Relaxed structures: HfZrS2Se2

In a sheet of HfZrS2Se2, a fraction x of the Se atoms was replaced by Te. Every composition used one cell of 12 atoms with 4 of these sites, and the atoms and the in-plane lattice relaxed.

A sheet of Hf2Zr2S4TeSe3, relaxed in PBE (Quantum ESPRESSO):
12
Lattice="6.4857 3.7566 0 -6.4857 3.7566 0 0 0 16.275" pbc="T T F"
Te 1.075 1.878 6.244
Se 1.065 5.635 6.555
S -2.143 3.747 6.771
S 4.343 3.766 6.771
Zr -3.239 1.878 8.152
Hf -0.014 3.777 8.172
Zr -3.239 5.635 8.179
Hf -0.014 7.493 8.172
S 2.132 3.743 9.55
S -4.354 3.77 9.55
Se -1.045 1.878 9.761
Se -1.052 5.635 9.774

A sheet of HfZrS2TeSe, relaxed in PBE (Quantum ESPRESSO):
12
Lattice="6.521 3.7784 0 -6.521 3.7784 0 0 0 16.3104" pbc="T T F"
Te 1.069 1.889 6.24
Se 1.056 5.668 6.566
S -2.148 3.783 6.782
S 4.373 3.774 6.782
Hf 0 0 8.155
Zr -3.261 1.889 8.155
Zr 3.261 1.889 8.155
Hf 0 3.778 8.155
S -4.373 3.783 9.529
S 2.148 3.774 9.529
Se -1.056 1.889 9.744
Te -1.069 5.668 10.07

A sheet of Hf2Zr2S4Te3Se, relaxed in PBE (Quantum ESPRESSO):
12
Lattice="6.5551 3.7831 0 -6.5551 3.7831 0 0 0 16.3457" pbc="T T F"
Te 1.077 1.892 6.276
Te 1.081 5.675 6.3
S -2.159 3.791 6.835
S 4.396 3.775 6.835
Hf -0.016 0.021 8.213
Zr -3.265 1.892 8.216
Hf -0.016 3.762 8.213
Zr -3.272 5.675 8.184
S -4.406 3.777 9.552
S 2.149 3.79 9.552
Se -1.056 1.892 9.794
Te -1.069 5.675 10.105

A sheet of HfZrS2Te2, relaxed in PBE (Quantum ESPRESSO):
12
Lattice="6.588 3.8091 0 -6.588 3.8091 0 0 0 16.3811" pbc="T T F"
Te 1.072 1.905 6.292
Te 1.072 5.714 6.292
S -2.166 3.809 6.849
S 4.422 3.809 6.849
Hf 0 0 8.191
Zr -3.294 1.905 8.191
Zr 3.294 1.905 8.191
Hf 0 3.809 8.191
S -4.422 3.809 9.532
S 2.166 3.809 9.532
Te -1.072 1.905 10.089
Te -1.072 5.714 10.089
